Relaxed structures: MgSe

In MgSe, one Se atom in 27 was replaced by Si, S or Cl. All runs used one cell of 54 atoms, in which the atoms and the lattice relaxed.

Si substituting for Se in MgSe (Fm-3m), 1 in 27, spin-polarized, relaxed in r2SCAN:
{"group": "Fm-3m", "cell": {"a": 16.437}, "sites": [["Mg", "4a", 0, 0, 0], ["Mg", "24e", 0, 0, 0.3316], ["Mg", "32f", 0.1667, 0.1667, 0.3333], ["Mg", "48h", 0, 0.1667, 0.1667], ["Se", "24e", 0, 0, 0.1663], ["Se", "32f", 0.1667, 0.1667, 0.1667], ["Se", "48i", 0, 0.1671, 0.3329], ["Si", "4b", 0, 0, 0.5]]}

Si substituting for Se in MgSe (Fm-3m), 1 in 27, spin-polarized, relaxed in PBEsol:
{"group": "Fm-3m", "cell": {"a": 16.369}, "sites": [["Mg", "4a", 0, 0, 0], ["Mg", "24e", 0, 0, 0.3319], ["Mg", "32f", 0.1667, 0.1667, 0.3333], ["Mg", "48h", 0, 0.1666, 0.1666], ["Se", "24e", 0, 0, 0.1663], ["Se", "32f", 0.1667, 0.1667, 0.1667], ["Se", "48i", 0, 0.1671, 0.3329], ["Si", "4b", 0, 0, 0.5]]}

S substituting for Se in MgSe (Fm-3m), 1 in 27, relaxed in r2SCAN:
{"group": "Fm-3m", "cell": {"a": 16.39}, "sites": [["Mg", "4a", 0, 0, 0], ["Mg", "24e", 0, 0, 0.3371], ["Mg", "32f", 0.1667, 0.1667, 0.3333], ["Mg", "48h", 0, 0.1662, 0.1662], ["S", "4b", 0, 0, 0.5], ["Se", "24e", 0, 0, 0.1673], ["Se", "32f", 0.1667, 0.1667, 0.1667], ["Se", "48i", 0, 0.1663, 0.3337]]}

S substituting for Se in MgSe (Fm-3m), 1 in 27, relaxed in PBEsol:
{"group": "Fm-3m", "cell": {"a": 16.323}, "sites": [["Mg", "4a", 0, 0, 0], ["Mg", "24e", 0, 0, 0.3372], ["Mg", "32f", 0.1667, 0.1667, 0.3333], ["Mg", "48h", 0, 0.1662, 0.1662], ["S", "4b", 0, 0, 0.5], ["Se", "24e", 0, 0, 0.1674], ["Se", "32f", 0.1667, 0.1667, 0.1667], ["Se", "48i", 0, 0.1664, 0.3336]]}

Cl substituting for Se in MgSe (Fm-3m), 1 in 27, relaxed in r2SCAN:
{"group": "Fm-3m", "cell": {"a": 16.451}, "sites": [["Cl", "4b", 0, 0, 0.5], ["Mg", "4a", 0, 0, 0], ["Mg", "24e", 0, 0, 0.3264], ["Mg", "32f", 0.167, 0.167, 0.333], ["Mg", "48h", 0, 0.1668, 0.1668], ["Se", "24e", 0, 0, 0.1652], ["Se", "32f", 0.1665, 0.1665, 0.1665], ["Se", "48i", 0, 0.1652, 0.3348]]}

Cl substituting for Se in MgSe (Fm-3m), 1 in 27, relaxed in PBEsol:
{"group": "Fm-3m", "cell": {"a": 16.385}, "sites": [["Cl", "4b", 0, 0, 0.5], ["Mg", "4a", 0, 0, 0], ["Mg", "24e", 0, 0, 0.3268], ["Mg", "32f", 0.167, 0.167, 0.333], ["Mg", "48h", 0, 0.1668, 0.1668], ["Se", "24e", 0, 0, 0.1651], ["Se", "32f", 0.1665, 0.1665, 0.1665], ["Se", "48i", 0, 0.1652, 0.3348]]}
